Relaxed structures: Hf2Zr2N3

One point defect at a time was put into strained Hf2Zr2N3: N vacancy (next to 6 Zr); Zr vacancy (3-fold site); Hf vacancy (3-fold site). The perfect cell has 28 atoms. Its lattice was held, and the atoms relaxed.

Hf2Zr2N3 (R3m), under -0.8% of biaxial strain in the (0001) plane (on the ordered crystal's own axes), relaxed in PBE:
{"group": "R3m", "cell": {"a": 3.195, "c": 32.112}, "sites": [["Hf", "3a", 0, 0, 0.2064], ["Hf", "3a", 0, 0, 0.7916], ["N", "3a", 0, 0, 0.0019], ["N", "3a", 0, 0, 0.5008], ["N", "3a", 0, 0, 0.9137], ["Zr", "3a", 0, 0, 0.3751], ["Zr", "3a", 0, 0, 0.6256]]}

A neutral N vacancy (next to 6 Zr) in Hf2Zr2N3 (R3m), under -0.8% of biaxial strain in the (0001) plane (on the ordered crystal's own axes), 28-atom cell, relaxed in PBE:
{"group": "R3m", "cell": {"a": 6.389, "c": 32.112}, "sites": [["Hf", "3a", 0, 0, 0.2057], ["Hf", "3a", 0, 0, 0.7907], ["Hf", "9b", 0.0006, 0.5003, 0.7916], ["Hf", "9b", 0.1667, 0.3335, 0.5403], ["N", "3a", 0, 0, 0.5002], ["N", "3a", 0, 0, 0.9148], ["N", "9b", 0.0003, 0.5001, 0.0021], ["N", "9b", 0.0014, 0.5007, 0.9136], ["N", "9b", 0.0027, 0.5014, 0.501], ["Zr", "3a", 0, 0, 0.373], ["Zr", "3a", 0, 0, 0.6262], ["Zr", "9b", 0.0049, 0.5024, 0.3757], ["Zr", "9b", 0.1689, 0.3379, 0.9582]]}

A neutral Zr vacancy (3-fold site) in Hf2Zr2N3 (R3m), under -0.8% of biaxial strain in the (0001) plane (on the ordered crystal's own axes), 28-atom cell, relaxed in PBE:
{"group": "R3m", "cell": {"a": 6.389, "c": 32.112}, "sites": [["Hf", "3a", 0, 0, 0.2915], ["Hf", "3a", 0, 0, 0.7076], ["Hf", "9b", 0.0049, 0.5025, 0.2927], ["Hf", "9b", 0.1672, 0.3344, 0.0402], ["N", "3a", 0, 0, 0.0004], ["N", "3a", 0, 0, 0.414], ["N", "3a", 0, 0, 0.5029], ["N", "9b", 0.0012, 0.5006, 0.4139], ["N", "9b", 0.1667, 0.3334, 0.3346], ["N", "9b", 0.1709, 0.3419, 0.8345], ["Zr", "3a", 0, 0, 0.1237], ["Zr", "9b", 0.0116, 0.5058, 0.8723], ["Zr", "9b", 0.1688, 0.3375, 0.46]]}

A neutral Hf vacancy (3-fold site) in Hf2Zr2N3 (R3m), under -0.8% of biaxial strain in the (0001) plane (on the ordered crystal's own axes), 28-atom cell, relaxed in PBE:
{"group": "R3m", "cell": {"a": 6.389, "c": 32.112}, "sites": [["Hf", "3a", 0, 0, 0.2097], ["Hf", "9b", 0.0046, 0.5023, 0.7931], ["Hf", "9b", 0.1685, 0.3371, 0.5382], ["N", "3a", 0, 0, 0.0026], ["N", "3a", 0, 0, 0.5], ["N", "3a", 0, 0, 0.9136], ["N", "9b", 0.0014, 0.5007, 0.0016], ["N", "9b", 0.1676, 0.3352, 0.2469], ["N", "9b", 0.1724, 0.3449, 0.8338], ["Zr", "3a", 0, 0, 0.3751], ["Zr", "3a", 0, 0, 0.6251], ["Zr", "9b", 0.0002, 0.5001, 0.375], ["Zr", "9b", 0.0013, 0.5007, 0.6255]]}
